Relaxed structures: CoNiGeSi

Biaxial strain was applied to CoNiGeSi in the (100) plane. Positive strain is tensile. Indices refer to the conventional cell of the ordered crystal (Pmm2). On the tetragonal axes of the simpler crystal in which Si and Ge aren't told apart, (100) is of the type {100}. The atoms and the rest of the lattice relaxed, so that the only stress is the imposed one.

CoNiGeSi (Pmm2), -1% biaxial strain in the (100) plane, relaxed in r2SCAN (VASP):
{"group": "Pmm2", "cell": {"a": 3.017, "b": 3.327, "c": 4.716}, "sites": [["Co", "1a", 0, 0, 0.3367], ["Ge", "1a", 0, 0, 0.8391], ["Ni", "1d", 0.5, 0.5, 0.6566], ["Si", "1d", 0.5, 0.5, 0.1675]]}

CoNiGeSi (Pmm2), -1% biaxial strain in the (100) plane, relaxed in PBEsol (Quantum ESPRESSO):
{"group": "Pmm2", "cell": {"a": 2.998, "b": 3.317, "c": 4.718}, "sites": [["Co", "1a", 0, 0, 0.3373], ["Ge", "1a", 0, 0, 0.8392], ["Ni", "1d", 0.5, 0.5, 0.6556], ["Si", "1d", 0.5, 0.5, 0.1678]]}

CoNiGeSi (Pmm2), -1% biaxial strain in the (100) plane, relaxed in rev-vdW-DF2 (CP2K) (doubtful: it relaxed to a cell whose proportions differ from the given one's by over 8%):
{"group": "Pmm2", "cell": {"a": 3.156, "b": 3.263, "c": 4.764}, "sites": [["Co", "1a", 0, 0, 0.6649], ["Ge", "1a", 0, 0, 0.1625], ["Ni", "1d", 0.5, 0.5, 0.3431], ["Si", "1d", 0.5, 0.5, 0.8295]]}

CoNiGeSi (Pmm2), -2% biaxial strain in the (100) plane, relaxed in r2SCAN (VASP):
{"group": "Pmm2", "cell": {"a": 3.074, "b": 3.293, "c": 4.668}, "sites": [["Co", "1a", 0, 0, 0.3376], ["Ge", "1a", 0, 0, 0.8397], ["Ni", "1d", 0.5, 0.5, 0.6563], ["Si", "1d", 0.5, 0.5, 0.1664]]}

CoNiGeSi (Pmm2), -2% biaxial strain in the (100) plane, relaxed in PBEsol (Quantum ESPRESSO):
{"group": "Pmm2", "cell": {"a": 3.052, "b": 3.283, "c": 4.67}, "sites": [["Co", "1a", 0, 0, 0.3382], ["Ge", "1a", 0, 0, 0.8398], ["Ni", "1d", 0.5, 0.5, 0.6553], ["Si", "1d", 0.5, 0.5, 0.1666]]}

CoNiGeSi (Pmm2), -2% biaxial strain in the (100) plane, relaxed in optB86b-vdW (VASP) (doubtful: it relaxed to a cell whose proportions differ from the given one's by over 8%):
{"group": "Pmm2", "cell": {"a": 3.108, "b": 3.287, "c": 4.697}, "sites": [["Co", "1a", 0, 0, 0.663], ["Ge", "1a", 0, 0, 0.1614], ["Ni", "1d", 0.5, 0.5, 0.3431], ["Si", "1d", 0.5, 0.5, 0.8325]]}

CoNiGeSi (Pmm2), -2% biaxial strain in the (100) plane, relaxed in rev-vdW-DF2 (CP2K) (doubtful: it relaxed to a cell whose proportions differ from the given one's by over 8%):
{"group": "Pmm2", "cell": {"a": 3.124, "b": 3.313, "c": 4.716}, "sites": [["Co", "1a", 0, 0, 0.6638], ["Ge", "1a", 0, 0, 0.1623], ["Ni", "1d", 0.5, 0.5, 0.3434], ["Si", "1d", 0.5, 0.5, 0.8305]]}

CoNiGeSi (Pmm2), -3% biaxial strain in the (100) plane, relaxed in r2SCAN (VASP):
{"group": "Pmm2", "cell": {"a": 3.132, "b": 3.26, "c": 4.621}, "sites": [["Co", "1a", 0, 0, 0.3385], ["Ge", "1a", 0, 0, 0.8401], ["Ni", "1d", 0.5, 0.5, 0.656], ["Si", "1d", 0.5, 0.5, 0.1654]]}

CoNiGeSi (Pmm2), -3% biaxial strain in the (100) plane, relaxed in PBEsol (Quantum ESPRESSO):
{"group": "Pmm2", "cell": {"a": 3.109, "b": 3.25, "c": 4.623}, "sites": [["Co", "1a", 0, 0, 0.339], ["Ge", "1a", 0, 0, 0.8402], ["Ni", "1d", 0.5, 0.5, 0.6551], ["Si", "1d", 0.5, 0.5, 0.1656]]}

CoNiGeSi (Pmm2), -3% biaxial strain in the (100) plane, relaxed in optB86b-vdW (VASP) (doubtful: it relaxed to a cell whose proportions differ from the given one's by over 8%):
{"group": "Pmm2", "cell": {"a": 3.076, "b": 3.338, "c": 4.649}, "sites": [["Co", "1a", 0, 0, 0.6619], ["Ge", "1a", 0, 0, 0.1613], ["Ni", "1d", 0.5, 0.5, 0.3435], ["Si", "1d", 0.5, 0.5, 0.8332]]}

CoNiGeSi (Pmm2), -3% biaxial strain in the (100) plane, relaxed in rev-vdW-DF2 (CP2K) (doubtful: it relaxed to a cell whose proportions differ from the given one's by over 8%):
{"group": "Pmm2", "cell": {"a": 3.092, "b": 3.362, "c": 4.667}, "sites": [["Co", "1a", 0, 0, 0.6628], ["Ge", "1a", 0, 0, 0.1622], ["Ni", "1d", 0.5, 0.5, 0.3437], ["Si", "1d", 0.5, 0.5, 0.8313]]}

CoNiGeSi (Pmm2), -3% biaxial strain in the (100) plane, other dimensions held, relaxed in r2SCAN (VASP):
{"group": "Pmm2", "cell": {"a": 2.963, "b": 3.26, "c": 4.621}, "sites": [["Co", "1a", 0, 0, 0.3394], ["Ge", "1a", 0, 0, 0.8412], ["Ni", "1d", 0.5, 0.5, 0.6543], ["Si", "1d", 0.5, 0.5, 0.165]]}

CoNiGeSi (Pmm2), -3% biaxial strain in the (100) plane, other dimensions held, relaxed in PBEsol (Quantum ESPRESSO):
{"group": "Pmm2", "cell": {"a": 2.947, "b": 3.25, "c": 4.623}, "sites": [["Co", "1a", 0, 0, 0.3398], ["Ge", "1a", 0, 0, 0.8412], ["Ni", "1d", 0.5, 0.5, 0.6536], ["Si", "1d", 0.5, 0.5, 0.1654]]}

CoNiGeSi (Pmm2), -3% biaxial strain in the (100) plane, other dimensions held, relaxed in optB86b-vdW (VASP) (doubtful: it relaxed to a cell whose proportions differ from the given one's by over 8%):
{"group": "Pmm2", "cell": {"a": 3.076, "b": 3.186, "c": 4.649}, "sites": [["Co", "1a", 0, 0, 0.6615], ["Ge", "1a", 0, 0, 0.1596], ["Ni", "1d", 0.5, 0.5, 0.3448], ["Si", "1d", 0.5, 0.5, 0.8341]]}

CoNiGeSi (Pmm2), -3% biaxial strain in the (100) plane, other dimensions held, relaxed in rev-vdW-DF2 (CP2K) (doubtful: it relaxed to a cell whose proportions differ from the given one's by over 8%):
{"group": "Pmm2", "cell": {"a": 3.092, "b": 3.213, "c": 4.667}, "sites": [["Co", "1a", 0, 0, 0.6623], ["Ge", "1a", 0, 0, 0.1603], ["Ni", "1d", 0.5, 0.5, 0.3452], ["Si", "1d", 0.5, 0.5, 0.8322]]}
